Relaxed structures: CsF

In CsF, one Cs atom in 16 was replaced by K, Rb or Ba. All runs used one cell of 32 atoms, in which the atoms and the lattice relaxed.

K substituting for Cs in CsF (Fm-3m), 1 in 16, relaxed in r2SCAN (VASP):
{"group": "Im-3m", "cell": {"a": 11.954}, "sites": [["Cs", "6b", 0, 0, 0.5], ["Cs", "24h", 0, 0.2479, 0.2479], ["F", "8c", 0.25, 0.25, 0.25], ["F", "12d", 0, 0.25, 0.5], ["F", "12e", 0, 0, 0.2353], ["K", "2a", 0, 0, 0]]}

K substituting for Cs in CsF (Fm-3m), 1 in 16, relaxed in PBEsol (VASP):
{"group": "Im-3m", "cell": {"a": 11.847}, "sites": [["Cs", "6b", 0, 0, 0.5], ["Cs", "24h", 0, 0.248, 0.248], ["F", "8c", 0.25, 0.25, 0.25], ["F", "12d", 0, 0.25, 0.5], ["F", "12e", 0, 0, 0.2368], ["K", "2a", 0, 0, 0]]}

Rb substituting for Cs in CsF (Fm-3m), 1 in 16, relaxed in r2SCAN (VASP):
{"group": "Im-3m", "cell": {"a": 11.986}, "sites": [["Cs", "6b", 0, 0, 0.5], ["Cs", "24h", 0, 0.2488, 0.2488], ["F", "8c", 0.25, 0.25, 0.25], ["F", "12d", 0, 0.25, 0.5], ["F", "12e", 0, 0, 0.2422], ["Rb", "2a", 0, 0, 0]]}

Rb substituting for Cs in CsF (Fm-3m), 1 in 16, relaxed in PBEsol (VASP):
{"group": "Im-3m", "cell": {"a": 11.874}, "sites": [["Cs", "6b", 0, 0, 0.5], ["Cs", "24h", 0, 0.2489, 0.2489], ["F", "8c", 0.25, 0.25, 0.25], ["F", "12d", 0, 0.25, 0.5], ["F", "12e", 0, 0, 0.243], ["Rb", "2a", 0, 0, 0]]}

Ba substituting for Cs in CsF (Fm-3m), 1 in 16, relaxed in r2SCAN (VASP):
{"group": "Im-3m", "cell": {"a": 12.084}, "sites": [["Ba", "2a", 0, 0, 0], ["Cs", "6b", 0, 0, 0.5], ["Cs", "24h", 0, 0.2508, 0.2508], ["F", "8c", 0.25, 0.25, 0.25], ["F", "12d", 0, 0.25, 0.5], ["F", "12e", 0, 0, 0.2172]]}

Ba substituting for Cs in CsF (Fm-3m), 1 in 16, relaxed in PBEsol (VASP):
{"group": "Im-3m", "cell": {"a": 11.964}, "sites": [["Ba", "2a", 0, 0, 0], ["Cs", "6b", 0, 0, 0.5], ["Cs", "24h", 0, 0.2508, 0.2508], ["F", "8c", 0.25, 0.25, 0.25], ["F", "12d", 0, 0.25, 0.5], ["F", "12e", 0, 0, 0.2172]]}
